Relaxed structures: Co2Al5

In Co2Al5, one Co atom in 8 (12-fold site) was replaced by Ga, As or Sn. All runs used one cell of 28 atoms, in which the atoms and the lattice relaxed.

Ga substituting for Co (12-fold site) in Co2Al5 (P63/mmc), 1 in 8, relaxed in r2SCAN:
{"group": "Amm2", "cell": {"a": 7.544, "b": 7.692, "c": 13.371}, "sites": [["Al", "2a", 0, 0, 0.5271], ["Al", "2b", 0.5, 0, 0.4709], ["Al", "4c", 0.1851, 0, 0.1949], ["Al", "4c", 0.229, 0, 0.9965], ["Al", "4c", 0.3119, 0, 0.8098], ["Al", "4d", 0, 0.206, 0.7366], ["Al", "4e", 0.5, 0.2186, 0.2671], ["Al", "8f", 0.1928, 0.2054, 0.4022], ["Al", "8f", 0.3016, 0.1974, 0.5965], ["Co", "2a", 0, 0, 0.3334], ["Co", "2a", 0, 0, 0.869], ["Co", "2b", 0.5, 0, 0.6697], ["Co", "4d", 0, 0.1921, 0.0667], ["Co", "4e", 0.5, 0.1888, 0.9411], ["Ga", "2b", 0.5, 0, 0.1097]]}

Ga substituting for Co (12-fold site) in Co2Al5 (P63/mmc), 1 in 8, relaxed in PBEsol:
{"group": "Amm2", "cell": {"a": 7.551, "b": 7.652, "c": 13.42}, "sites": [["Al", "2a", 0, 0, 0.5282], ["Al", "2b", 0.5, 0, 0.4691], ["Al", "4c", 0.1866, 0, 0.195], ["Al", "4c", 0.2266, 0, 0.9963], ["Al", "4c", 0.3125, 0, 0.81], ["Al", "4d", 0, 0.2042, 0.7363], ["Al", "4e", 0.5, 0.2118, 0.2682], ["Al", "8f", 0.1937, 0.2039, 0.4021], ["Al", "8f", 0.3012, 0.1961, 0.5969], ["Co", "2a", 0, 0, 0.3329], ["Co", "2a", 0, 0, 0.8686], ["Co", "2b", 0.5, 0, 0.6709], ["Co", "4d", 0, 0.1925, 0.0677], ["Co", "4e", 0.5, 0.1885, 0.9411], ["Ga", "2b", 0.5, 0, 0.1053]]}

As substituting for Co (12-fold site) in Co2Al5 (P63/mmc), 1 in 8, relaxed in r2SCAN:
{"group": "Amm2", "cell": {"a": 7.451, "b": 7.786, "c": 13.651}, "sites": [["Al", "2a", 0, 0, 0.5241], ["Al", "2b", 0.5, 0, 0.4596], ["Al", "4c", 0.172, 0, 0.1891], ["Al", "4c", 0.2507, 0, 0.9978], ["Al", "4c", 0.304, 0, 0.8107], ["Al", "4d", 0, 0.2059, 0.7358], ["Al", "4e", 0.5, 0.2389, 0.2716], ["Al", "8f", 0.1869, 0.21, 0.4022], ["Al", "8f", 0.3039, 0.1895, 0.5898], ["As", "2b", 0.5, 0, 0.1641], ["Co", "2a", 0, 0, 0.3293], ["Co", "2a", 0, 0, 0.8705], ["Co", "2b", 0.5, 0, 0.6721], ["Co", "4d", 0, 0.1874, 0.065], ["Co", "4e", 0.5, 0.1942, 0.9364]]}

As substituting for Co (12-fold site) in Co2Al5 (P63/mmc), 1 in 8, relaxed in PBEsol:
{"group": "Amm2", "cell": {"a": 7.456, "b": 7.768, "c": 13.614}, "sites": [["Al", "2a", 0, 0, 0.5256], ["Al", "2b", 0.5, 0, 0.4583], ["Al", "4c", 0.1736, 0, 0.1911], ["Al", "4c", 0.2474, 0, 0.9976], ["Al", "4c", 0.3048, 0, 0.8099], ["Al", "4d", 0, 0.2028, 0.7349], ["Al", "4e", 0.5, 0.2339, 0.2716], ["Al", "8f", 0.188, 0.2091, 0.4018], ["Al", "8f", 0.3033, 0.1892, 0.5909], ["As", "2b", 0.5, 0, 0.1554], ["Co", "2a", 0, 0, 0.3307], ["Co", "2a", 0, 0, 0.87], ["Co", "2b", 0.5, 0, 0.6725], ["Co", "4d", 0, 0.1874, 0.066], ["Co", "4e", 0.5, 0.1941, 0.9372]]}

Sn substituting for Co (12-fold site) in Co2Al5 (P63/mmc), 1 in 8, relaxed in r2SCAN:
{"group": "Amm2", "cell": {"a": 7.614, "b": 7.812, "c": 13.437}, "sites": [["Al", "2a", 0, 0, 0.4724], ["Al", "2b", 0.5, 0, 0.5239], ["Al", "4c", 0.1928, 0, 0.8094], ["Al", "4c", 0.2807, 0, 0.9944], ["Al", "4c", 0.3264, 0, 0.1939], ["Al", "4d", 0, 0.2344, 0.2694], ["Al", "4e", 0.5, 0.2073, 0.7375], ["Al", "8f", 0.2049, 0.19, 0.5962], ["Al", "8f", 0.3066, 0.2055, 0.4015], ["Co", "2a", 0, 0, 0.6697], ["Co", "2b", 0.5, 0, 0.3344], ["Co", "2b", 0.5, 0, 0.8661], ["Co", "4d", 0, 0.1914, 0.9419], ["Co", "4e", 0.5, 0.194, 0.0673], ["Sn", "2a", 0, 0, 0.1153]]}

Sn substituting for Co (12-fold site) in Co2Al5 (P63/mmc), 1 in 8, relaxed in PBEsol:
{"group": "Amm2", "cell": {"a": 7.612, "b": 7.758, "c": 13.517}, "sites": [["Al", "2a", 0, 0, 0.5247], ["Al", "2b", 0.5, 0, 0.4702], ["Al", "4c", 0.1762, 0, 0.1945], ["Al", "4c", 0.2151, 0, 0.9942], ["Al", "4c", 0.3094, 0, 0.8101], ["Al", "4d", 0, 0.2048, 0.737], ["Al", "4e", 0.5, 0.2254, 0.2704], ["Al", "8f", 0.1946, 0.2036, 0.4013], ["Al", "8f", 0.2948, 0.1885, 0.5967], ["Co", "2a", 0, 0, 0.3342], ["Co", "2a", 0, 0, 0.8652], ["Co", "2b", 0.5, 0, 0.6713], ["Co", "4d", 0, 0.1949, 0.0691], ["Co", "4e", 0.5, 0.1912, 0.9411], ["Sn", "2b", 0.5, 0, 0.1093]]}
